Computed properties of LuHfMnNi2 (Pmmn)

LuHfMnNi2 was modelled from Sc2MnNi2 (Immm) by replacing Sc by Hf, then making a 2 + 2 superlattice of Hf and Lu (100) planes (on the ordered crystal's own axes).

We optimised the atoms and lattice with plane-wave r2SCAN in VASP, keeping the symmetry. For comparison we relaxed it with PBEsol (VASP), the machine-learned potential PET-OMat-S and N12 (VASP).

Computing times, on virtual CPUs of a shared Intel Xeon server
Method | k-points | One run
r2SCAN (VASP) | 7×4×4 | 40 min on 16 CPUs
PBEsol (VASP) | 7×4×4 | 11 min on 16 CPUs
N12 (VASP) | 7×4×4 | 9.4 min on 16 CPUs
PET-OMat-S | n/a | under 1 s on 1 CPU
One run is the wall time to compute the 20-atom cell from scratch, at fixed geometry with those k-points, plus any analysis of its bands, orbitals and charges, which differs between methods.

r2SCAN tends to overstate a metal's moments. The formation energy's elemental references include antiferromagnetic fcc Mn. N12 is a nonseparable gradient functional of the Minnesota family, fitted to molecules and solids. The density of states is a broadened average over interpolated bands, and can be 20% or more from the value at the Fermi level itself. The spins were started parallel, and another order may lie lower.

Property | Method and value
Formation energy (eV/atom) | r2SCAN gives −0.362, PBEsol gives −0.280, PET-OMat-S gives −0.335, N12 gives −0.255
Spin moment per atom (μB) | r2SCAN gives 0.72, PBEsol gives 0.59, N12 gives 0.47
Volume per atom (Å³) | r2SCAN gives 16.61, PBEsol gives 15.83, PET-OMat-S gives 16.33, N12 gives 15.83
Bulk modulus (GPa) | PET-OMat-S gives 102
Density of states within 0.4 eV of E_F (states/eV per atom) | r2SCAN gives 0.73, PBEsol gives 1.01, N12 gives 1.06

It has no band gap in r2SCAN.

At 0 K, PET-OMat-S finds no imaginary vibration in a supercell of 40 atoms.

The crystal is orthorhombic, Pmmn (No. 59, origin choice 1), with a = 5.249 Å, b = 7.735 Å, c = 8.184 Å. Its sites are Lu 4e (0, 0.294, 0.868); Hf 4e (0, 0.299, 0.384); Mn 2a (0, 0, 0.126), 2a (0, 0, 0.624); Ni 4f (0.280, 0, 0.867), 4f (0.264, 0, 0.380).